Computed properties of Hf7P3 (P63mc)

Hf7P3 was derived from Sc7P3 (P63mc) by replacing Sc by Hf.

Method
The geometry is from r2SCAN (our DFT code, 500 eV cutoff) under symmetry constraints. Values from the hybrid HSE06 (our DFT code), PBEsol (our DFT code) and the machine-learned potential PET-OMat-S follow a separate relaxation.

Computing times, on virtual CPUs of a shared AMD EPYC server
Method | k-points | One run
r2SCAN (our DFT code) | 5×5×6 | 2.6 min on 2 CPUs
r2SCAN (VASP) | 5×5×6 | not given
PBEsol (our DFT code) | 5×5×6 | 2.2 min on 2 CPUs
MS-PBEl (VASP) | 5×5×6 | not given
r2SCAN+SOC (our DFT code) | 5×5×6 | 2.4 min on 8 CPUs
HSEsol (our DFT code) | 5×5×6 | 2 min on 16 CPUs
HSE06 (our DFT code) | 5×5×6 | 2.4 min on 16 CPUs
PET-OMat-S | n/a | 1 s on 1 CPU
One run is the wall time to compute the 20-atom cell from scratch, at fixed geometry with those k-points, plus any analysis of its bands, orbitals and charges, which differs between methods.

The formation energy's elemental references include orthorhombic P. HSE06 tends to make a metal's bands too wide and its moments too large, so a GGA is often nearer to measurement. The density of states is a broadened average over interpolated bands, and can be 20% or more from the value at the Fermi level itself.

Structure
data_Hf7P3
_symmetry_space_group_name_H-M 'P63mc'
_symmetry_Int_Tables_number 186
_cell_length_a 9.004
_cell_length_b 9.004
_cell_length_c 5.288
_cell_angle_alpha 90
_cell_angle_beta 90
_cell_angle_gamma 120
loop_
_atom_site_label
_atom_site_fract_x
_atom_site_fract_y
_atom_site_fract_z
P1 0.3762 0.1881 0.214
Hf1 0.6667 0.3333 0.4832
Hf2 0.1271 0.2543 0.1935
Hf3 0.0776 0.5388 0.4319

Stability
At 0 K, PET-OMat-S finds no imaginary vibration in a supercell of 40 atoms.

Properties
Property | Method and value
Formation energy (eV/atom) | r2SCAN gives −0.905, HSE06 gives −0.910, PBEsol gives −0.907, PET-OMat-S gives −0.853
Volume per atom (Å³) | r2SCAN gives 18.57, HSE06 gives 18.65, PBEsol gives 18.12, PET-OMat-S gives 18.71
Bulk modulus (GPa) | PET-OMat-S gives 135
Density of states within 0.4 eV of E_F (states/eV per atom) | r2SCAN gives 0.74, HSE06 gives 0.60, PBEsol gives 0.80

It has no band gap in r2SCAN, and the states at the Fermi level are mainly Hf d. It has none in HSEsol or HSE06 either.